Relaxed structures: GeBiSbTe4

Biaxial strain was applied to GeBiSbTe4 in the (0001) plane. Positive strain is tensile. The atoms and the rest of the lattice relaxed, so that the only stress is the imposed one.

GeBiSbTe4 (R3m), -0.5% biaxial strain in the (0001) plane, relaxed in rev-vdW-DF2 (VASP):
{"group": "R3m", "cell": {"a": 4.299, "c": 41.579}, "sites": [["Bi", "3a", 0, 0, 0.0027], ["Ge", "3a", 0, 0, 0.431], ["Sb", "3a", 0, 0, 0.571], ["Te", "3a", 0, 0, 0.1317], ["Te", "3a", 0, 0, 0.2867], ["Te", "3a", 0, 0, 0.7135], ["Te", "3a", 0, 0, 0.8633]]}

GeBiSbTe4 (R3m), -1% biaxial strain in the (0001) plane, relaxed in rev-vdW-DF2 (VASP):
{"group": "R3m", "cell": {"a": 4.277, "c": 41.809}, "sites": [["Bi", "3a", 0, 0, 0.0027], ["Ge", "3a", 0, 0, 0.4309], ["Sb", "3a", 0, 0, 0.5711], ["Te", "3a", 0, 0, 0.1316], ["Te", "3a", 0, 0, 0.2867], ["Te", "3a", 0, 0, 0.7135], ["Te", "3a", 0, 0, 0.8634]]}

GeBiSbTe4 (R3m), -1.5% biaxial strain in the (0001) plane, relaxed in rev-vdW-DF2 (VASP):
{"group": "R3m", "cell": {"a": 4.256, "c": 42.045}, "sites": [["Bi", "3a", 0, 0, 0.0027], ["Ge", "3a", 0, 0, 0.4308], ["Sb", "3a", 0, 0, 0.5712], ["Te", "3a", 0, 0, 0.1315], ["Te", "3a", 0, 0, 0.2868], ["Te", "3a", 0, 0, 0.7135], ["Te", "3a", 0, 0, 0.8635]]}

GeBiSbTe4 (R3m), -1.5% biaxial strain in the (0001) plane, other dimensions held, relaxed in rev-vdW-DF2 (VASP):
{"group": "R3m", "cell": {"a": 4.256, "c": 41.352}, "sites": [["Bi", "3a", 0, 0, 0.003], ["Ge", "3a", 0, 0, 0.431], ["Sb", "3a", 0, 0, 0.5706], ["Te", "3a", 0, 0, 0.1321], ["Te", "3a", 0, 0, 0.2867], ["Te", "3a", 0, 0, 0.7144], ["Te", "3a", 0, 0, 0.8624]]}
